YSc6AlN8 (Pm)

This crystal was modelled from YSc6InN8 (Pm; itself made from ScN by substitution) by replacing In by Al.

LDA: plane-wave DFT (VASP), gave the structure
SevenNet-l3i5: machine-learned potential, relaxed for itself

Computing times, on virtual CPUs of a shared server
Method | k-points | One run
LDA (VASP) | 4×8×3 | 3.6 min on 4 CPUs
SevenNet-l3i5 | n/a | under 1 s on 1 CPU
One run is the wall time to compute the 16-atom cell from scratch, at fixed geometry with those k-points, plus any analysis of its bands, orbitals and charges, which differs between methods.

The crystal is monoclinic (Pm). Its primitive cell in fractional coordinates:
a, b, c = 6.291, 3.147, 8.92 Å; α, β, γ = 90°, 90.14°, 90°
N 0.986 0 0.249
N 0.7497 0.5 0.5043
N 0.9992 0 0.7575
N 0.5024 0 0.7529
N 0.7641 0.5 0.9974
N 0.2377 0.5 0.9916
N 0.5122 0 0.2474
N 0.2492 0.5 0.5081
Sc 0.7509 0.5 0.2475
Sc 0.997 0 0.5048
Sc 0.5023 0 0.5041
Sc 0.7524 0.5 0.7521
Sc 0.2485 0.5 0.7523
Sc 0.5065 0 0.9957
Y 0.245 0.5 0.2457
Al 0.9971 0 0.9895

Y has 6 N at 2.27 to 2.34 Å; Sc has 6 N at 2.14 to 2.31 Å; Al has 6 N at 2.07 to 2.32 Å.

Method | Formation energy (eV/atom) | Volume per atom (Å³) | Bulk modulus (GPa)
LDA | −2.117 | 11.04 | n/a
SevenNet-l3i5 | −1.754 | 11.65 | 190

It has no band gap in LDA.

At 0 K, SevenNet-l3i5 finds no imaginary vibration in a supercell of 32 atoms.